Relaxed structures: Fe2PtPd3Ir2

In Fe2PtPd3Ir2, every Pd atom was replaced by Co or Au. Each began in the structure of Fe2PtPd3Ir2, and the atoms and the lattice relaxed within its symmetry.

Fe2PtPd3Ir2 (Pmmm), spin-polarized, relaxed in PBEsol (VASP):
{"group": "Pmmm", "cell": {"a": 3.823, "b": 3.85, "c": 7.525}, "sites": [["Fe", "2q", 0, 0, 0.2494], ["Ir", "1b", 0.5, 0, 0], ["Ir", "1g", 0, 0.5, 0.5], ["Pd", "1e", 0, 0.5, 0], ["Pd", "2t", 0.5, 0.5, 0.2497], ["Pt", "1d", 0.5, 0, 0.5]]}

Fe2PtAu3Ir2 (Pmmm), spin-polarized, relaxed in r2SCAN (VASP):
{"group": "Pmmm", "cell": {"a": 3.979, "b": 3.983, "c": 7.702}, "sites": [["Au", "1e", 0, 0.5, 0], ["Au", "2t", 0.5, 0.5, 0.2528], ["Fe", "2q", 0, 0, 0.2582], ["Ir", "1b", 0.5, 0, 0], ["Ir", "1g", 0, 0.5, 0.5], ["Pt", "1d", 0.5, 0, 0.5]]}

Fe2PtCo3Ir2 (Pmmm), held on the lattice of Fe2PtPd3Ir2, spin-polarized, relaxed in PBEsol (VASP):
{"group": "Pmmm", "cell": {"a": 3.823, "b": 3.85, "c": 7.525}, "sites": [["Co", "1e", 0, 0.5, 0], ["Co", "2t", 0.5, 0.5, 0.2436], ["Fe", "2q", 0, 0, 0.243], ["Ir", "1b", 0.5, 0, 0], ["Ir", "1g", 0, 0.5, 0.5], ["Pt", "1d", 0.5, 0, 0.5]]}
